Hexagonal Cu2ScGaO4 from first principles

This crystal was built from CuInO2 (P63/mmc) by replacing In by Sc, then making a 2 + 2 superlattice of Sc and Ga (0001) planes.

How was it computed?
Structure relaxed by PBEsol in the program Quantum ESPRESSO. Also run on that structure: the hybrid HSE06 (VASP) and optB88-vdW (VASP). Relaxed separately: the machine-learned potential MACE-MPA-0.

Computing times, on virtual CPUs of a shared server
Method | k-points | One run
PBEsol (Quantum ESPRESSO) | 9×9×1 | 3.2 min on 6 CPUs
optB88-vdW (VASP) | 9×9×1 | not given
HSE06 (VASP) | 5×5×1 | not given
MACE-MPA-0 | n/a | under 1 s on 1 CPU
One run is the wall time to compute the 16-atom cell from scratch, at fixed geometry with those k-points, plus any analysis of its bands, orbitals and charges, which differs between methods.

What does the calculation predict?
Property | Method and value
Band gap (eV) | PBEsol gives 0.95, HSE06 gives 2.44, optB88-vdW gives 1.08
Formation energy (eV/atom) | PBEsol gives −1.881, MACE-MPA-0 gives −1.968
Volume per atom (Å³) | PBEsol gives 11.72, MACE-MPA-0 gives 12.39
Bulk modulus (GPa) | MACE-MPA-0 gives 131
Harmonic-mean electron mass (m_e) | PBEsol gives 0.591, optB88-vdW gives 0.587

In PBEsol the gap is indirect; the valence edge is mainly Cu d; the conduction edge is mainly Ga s, Cu d and O s.

What is known of its stability?
At 0 K, MACE-MPA-0 finds no imaginary vibration in a supercell of 64 atoms.

Where are the atoms?
The crystal is hexagonal, P-6m2 (No. 187), with a = 3.085 Å, c = 22.754 Å. Its sites are O 2h (1/3, 2/3, 0.0807), 2h (1/3, 2/3, 0.4200), 2i (2/3, 1/3, 0.1660), 2i (2/3, 1/3, 0.3267); Cu 2i (2/3, 1/3, 0.2467), 1c (1/3, 2/3, 0), 1d (1/3, 2/3, 1/2); Ga 2g (0, 0, 0.1233); Sc 2g (0, 0, 0.3734). Sc has 6 O at 2.07 Å; Ga has 6 O at 2.03 Å.